Relaxed structures: Mg2ZnO3

A uniaxial stress strained Mg2ZnO3 along [0001]. Positive strain is tensile. Indices refer to the conventional cell of the ordered crystal (P-3m1). On the cubic axes of the simpler crystal in which Mg and Zn aren't told apart, [0001] is of the type <111>. The atoms and the rest of the lattice relaxed, so that the only stress is the imposed one.

Mg2ZnO3 (P-3m1), -1.2% uniaxial strain along [0001], relaxed in PBE (VASP):
{"group": "P-3m1", "cell": {"a": 3.036, "c": 7.306}, "sites": [["Mg", "2d", "1/3", "2/3", 0.8343], ["O", "1a", 0, 0, 0], ["O", "2d", "1/3", "2/3", 0.3269], ["Zn", "1b", 0, 0, 0.5]]}

Mg2ZnO3 (P-3m1), -2.4% uniaxial strain along [0001], relaxed in PBE (VASP):
{"group": "P-3m1", "cell": {"a": 3.044, "c": 7.217}, "sites": [["Mg", "2d", "1/3", "2/3", 0.8342], ["O", "1a", 0, 0, 0], ["O", "2d", "1/3", "2/3", 0.3271], ["Zn", "1b", 0, 0, 0.5]]}

Mg2ZnO3 (P-3m1), -3.6% uniaxial strain along [0001], relaxed in PBE (VASP):
{"group": "P-3m1", "cell": {"a": 3.053, "c": 7.129}, "sites": [["Mg", "2d", "1/3", "2/3", 0.834], ["O", "1a", 0, 0, 0], ["O", "2d", "1/3", "2/3", 0.3272], ["Zn", "1b", 0, 0, 0.5]]}

Mg2ZnO3 (P-3m1), -3.6% uniaxial strain along [0001], other dimensions held, relaxed in PBE (VASP):
{"group": "P-3m1", "cell": {"a": 3.028, "c": 7.129}, "sites": [["Mg", "2d", "1/3", "2/3", 0.8342], ["O", "1a", 0, 0, 0], ["O", "2d", "1/3", "2/3", 0.327], ["Zn", "1b", 0, 0, 0.5]]}
